Relaxed structures: AgAlO2

In AgAlO2, one Al atom in 7 was replaced by Mg, Sc or In. All runs used one cell of 28 atoms, in which the atoms and the lattice relaxed.

Mg substituting for Al in AgAlO2 (R-3m), 1 in 7, spin-polarized, relaxed in r2SCAN (VASP):
{"group": "R-3", "cell": {"a": 7.69, "c": 18.207}, "sites": [["Ag", "3b", 0, 0, 0.5], ["Ag", "18f", 0.0479, 0.808, 0.1666], ["Al", "18f", 0.0471, 0.8091, 0.6667], ["Mg", "3a", 0, 0, 0], ["O", "6c", 0, 0, 0.3848], ["O", "18f", 0.0461, 0.8093, 0.2806], ["O", "18f", 0.0511, 0.7963, 0.0536]]}

Sc substituting for Al in AgAlO2 (R-3m), 1 in 7, relaxed in r2SCAN (VASP):
{"group": "R-3", "cell": {"a": 7.741, "c": 18.408}, "sites": [["Ag", "3a", 0, 0, 0], ["Ag", "18f", 0.0477, 0.24, 0.6673], ["Al", "18f", 0.043, 0.2327, 0.1667], ["O", "6c", 0, 0, 0.1154], ["O", "18f", 0.0448, 0.2364, 0.7815], ["O", "18f", 0.0522, 0.2589, 0.5534], ["Sc", "3b", 0, 0, 0.5]]}

Sc substituting for Al in AgAlO2 (R-3m), 1 in 7, relaxed in PBE (VASP):
{"group": "R-3", "cell": {"a": 7.837, "c": 18.538}, "sites": [["Ag", "3a", 0, 0, 0], ["Ag", "18f", 0.0477, 0.2401, 0.6672], ["Al", "18f", 0.0432, 0.2329, 0.1667], ["O", "6c", 0, 0, 0.1155], ["O", "18f", 0.045, 0.2365, 0.7815], ["O", "18f", 0.052, 0.258, 0.5532], ["Sc", "3b", 0, 0, 0.5]]}

In substituting for Al in AgAlO2 (R-3m), 1 in 7, relaxed in r2SCAN (VASP):
{"group": "R-3", "cell": {"a": 7.77, "c": 18.459}, "sites": [["Ag", "3b", 0, 0, 0.5], ["Ag", "18f", 0.0475, 0.8066, 0.1679], ["Al", "18f", 0.0417, 0.8105, 0.6666], ["In", "3a", 0, 0, 0], ["O", "6c", 0, 0, 0.3844], ["O", "18f", 0.0441, 0.808, 0.2817], ["O", "18f", 0.0534, 0.789, 0.0543]]}

In substituting for Al in AgAlO2 (R-3m), 1 in 7, relaxed in PBE (VASP):
{"group": "R-3", "cell": {"a": 7.872, "c": 18.597}, "sites": [["Ag", "3a", 0, 0, 0], ["Ag", "18f", 0.0475, 0.2411, 0.6679], ["Al", "18f", 0.0418, 0.2313, 0.1667], ["In", "3b", 0, 0, 0.5], ["O", "6c", 0, 0, 0.1156], ["O", "18f", 0.0442, 0.2361, 0.7817], ["O", "18f", 0.0534, 0.2644, 0.5542]]}
